Crystal record: Y3Sc2GaN6 (P2/m)

Y3Sc2GaN6 was derived from Y3Sc2AlN6 (P2/m; itself made from ScN by substitution) by replacing Al by Ga.

r2SCAN: meta-GGA DFT (VASP), gave the structure
PBEsol: plane-wave DFT (VASP), relaxed for itself
PET-OMat-S: machine-learned potential, relaxed for itself

Computing times, on virtual CPUs of a shared Intel Xeon server
Method | k-points | One run
r2SCAN (VASP) | 4×8×3 | 3.9 min on 2 CPUs
PBEsol (VASP) | 4×8×3 | 4.1 min on 1 CPU
PET-OMat-S | n/a | under 1 s on 1 CPU
One run is the wall time to compute the 12-atom cell from scratch, at fixed geometry with those k-points, plus any analysis of its bands, orbitals and charges, which differs between methods.

A machine-learned potential finds that this structure, once disturbed, distorts and gains at least 24 meV per atom.

{"space_group": "P2/m (No. 10)", "abc_angstrom": [5.81, 3.3, 8.146], "angles": [90, 91.35, 90], "sites": [["N", "2m", 0.1502, 0, 0.6523], ["N", "2n", 0.366, 0.5, 0.3196], ["N", "1b", 0, 0.5, 0], ["N", "1d", 0.5, 0, 0], ["Ga", "1f", 0, 0.5, 0.5], ["Sc", "2n", 0.6622, 0.5, 0.1653], ["Y", "2m", 0.1664, 0, 0.1704], ["Y", "1g", 0.5, 0, 0.5]]}

Y has 6 N at 2.33 to 2.41 Å; Sc has 6 N at 2.16 to 2.46 Å; Ga has 6 N at 2.23 to 2.61 Å.

Property | Method and value
Band gap (eV) | r2SCAN gives 0.81, PBEsol gives 0.29
Formation energy (eV/atom) | r2SCAN gives −1.641, PBEsol gives −1.535, PET-OMat-S gives −1.439
Volume per atom (Å³) | r2SCAN gives 13.01, PBEsol gives 12.73, PET-OMat-S gives 13.13
Harmonic-mean electron mass (m_e) | r2SCAN gives 0.303
Harmonic-mean hole mass (m_e) | r2SCAN gives 0.43

In r2SCAN the gap is direct; the valence edge is mainly N p; the conduction edge is mainly Y d and Sc d.

At 0 K, PET-OMat-S finds it unstable against strain.